Relaxed structures: BaCaF4

Films of BaCaF4 with (11-20) faces were cut to different thicknesses. Each has the bulk's composition, and bare surfaces. Indices refer to the conventional cell of the ordered crystal (R-3m). On the cubic axes of the simpler crystal in which Ca and Ba aren't told apart, (11-20) is of the type {110}. The in-plane lattice was held at the bulk's, and all atoms relaxed.

The (11-20) surface of BaCaF4 (R-3m), 4.1 Å film, relaxed in PBEsol (VASP):
12
Lattice="7.0809 0.0009 0 -2.4167 6.7438 0 0 0 15.0648" pbc="T T F"
F 5.986 1.118 6.377
F -1.321 5.627 6.377
Ba 3.54 0 6.457
F 3.753 2.624 6.693
F 0.911 4.12 6.693
Ca -1.208 3.372 7.075
Ca 0 0 7.989
F 2.119 0.749 8.372
F 2.545 5.996 8.372
Ba 2.332 3.372 8.608
F -0.113 2.255 8.688
F 4.777 4.49 8.688

The (11-20) surface of BaCaF4 (R-3m), 6.2 Å film, relaxed in PBEsol (VASP):
18
Lattice="7.0809 0.0009 0 -2.4167 6.7438 0 0 0 17.1296" pbc="T T F"
F 3.757 2.609 6.422
F 0.907 4.136 6.422
Ba 3.54 0 6.451
F 5.964 1.011 6.677
F -1.3 5.734 6.677
Ca -1.208 3.372 6.791
Ca 0 0 8.565
F 2.257 0.765 8.565
F -0.112 2.535 8.565
Ba 2.332 3.372 8.565
F 4.777 4.21 8.565
F 2.407 5.98 8.565
Ca -1.208 3.372 10.338
F 5.964 1.011 10.453
F -1.3 5.734 10.453
Ba 3.54 0 10.678
F 3.757 2.609 10.708
F 0.907 4.136 10.708

The (11-20) surface of BaCaF4 (R-3m), 8.3 Å film, relaxed in PBEsol (VASP):
24
Lattice="7.0809 0.0009 0 -2.4167 6.7438 0 0 0 19.1943" pbc="T T F"
Ba 3.54 0 6.42
F 3.786 2.619 6.432
F 0.878 4.125 6.432
F 6 1.055 6.68
F -1.336 5.69 6.68
Ca -1.208 3.372 6.955
Ca 0 0 8.452
F 2.236 0.779 8.46
Ba 2.332 3.372 8.467
F 2.428 5.966 8.46
F -0.121 2.542 8.741
F 4.785 4.203 8.741
F 5.994 0.831 10.454
F -1.329 5.914 10.454
Ba 3.54 0 10.727
F 3.636 2.594 10.734
Ca -1.208 3.372 10.742
F 1.028 4.151 10.734
Ca 0 0 12.239
F -0.128 2.318 12.514
F 4.792 4.427 12.514
F 2.086 0.754 12.762
Ba 2.332 3.372 12.774
F 2.578 5.991 12.762
